Relaxed structures: ZnS

Shear strain was applied to ZnS between [0001] and [11-20]. The strain is the decrease of the right angle between them, in hundredths of a radian. Only the atoms relaxed in the strained cells.

ZnS (P63mc), relaxed in WC (SIESTA):
{"group": "P6_3mc", "cell": {"a": 3.809, "c": 6.25}, "sites": [["S", "2b", "1/3", "2/3", 0.3745], ["Zn", "2b", "1/3", "2/3", 0.0003]]}

ZnS (P63mc), +1.5% shear strain between [0001] and [11-20], relaxed in r2SCAN (VASP):
{"group": "Cc", "cell": {"a": 3.805, "b": 6.59, "c": 6.245, "beta": 90.86}, "sites": [["S", "4a", 0.0012, 0.3333, 0.6256], ["Zn", "4a", 0.4988, 0.1666, 0.4996]]}

ZnS (P63mc), +1.5% shear strain between [0001] and [11-20], relaxed in PBEsol (Quantum ESPRESSO):
{"group": "Cc", "cell": {"a": 3.779, "b": 6.545, "c": 6.203, "beta": 90.86}, "sites": [["S", "4a", 0.0012, 0.3334, 0.6255], ["Zn", "4a", 0.4988, 0.1667, 0.4997]]}

ZnS (P63mc), +1.5% shear strain between [0001] and [11-20], relaxed in WC (SIESTA):
{"group": "Cc", "cell": {"a": 3.809, "b": 6.597, "c": 6.25, "beta": 90.86}, "sites": [["S", "4a", 0.0012, 0.3339, 0.6255], ["Zn", "4a", 0.4988, 0.1674, 0.4997]]}

ZnS (P63mc), +3% shear strain between [0001] and [11-20], relaxed in r2SCAN (VASP):
{"group": "Cc", "cell": {"a": 3.805, "b": 6.59, "c": 6.245, "beta": 91.72}, "sites": [["S", "4a", 0.0024, 0.3333, 0.6257], ["Zn", "4a", 0.4976, 0.1665, 0.4995]]}

ZnS (P63mc), +3% shear strain between [0001] and [11-20], relaxed in PBEsol (Quantum ESPRESSO):
{"group": "Cc", "cell": {"a": 3.779, "b": 6.545, "c": 6.203, "beta": 91.72}, "sites": [["S", "4a", 0.0024, 0.3335, 0.6255], ["Zn", "4a", 0.4976, 0.1668, 0.4997]]}

ZnS (P63mc), +3% shear strain between [0001] and [11-20], relaxed in WC (SIESTA):
{"group": "Cc", "cell": {"a": 3.809, "b": 6.597, "c": 6.251, "beta": 91.72}, "sites": [["S", "4a", 0.0025, 0.334, 0.6255], ["Zn", "4a", 0.4975, 0.1674, 0.4997]]}

ZnS (P63mc), +4.5% shear strain between [0001] and [11-20], relaxed in PBEsol (Quantum ESPRESSO):
{"group": "Cc", "cell": {"a": 3.78, "b": 6.545, "c": 6.204, "beta": 92.58}, "sites": [["S", "4a", 0.0037, 0.3338, 0.6256], ["Zn", "4a", 0.4963, 0.167, 0.4996]]}

ZnS (P63mc), +4.5% shear strain between [0001] and [11-20], relaxed in WC (SIESTA):
{"group": "Cc", "cell": {"a": 3.81, "b": 6.597, "c": 6.252, "beta": 92.58}, "sites": [["S", "4a", 0.0037, 0.3338, 0.6256], ["Zn", "4a", 0.4963, 0.167, 0.4996]]}
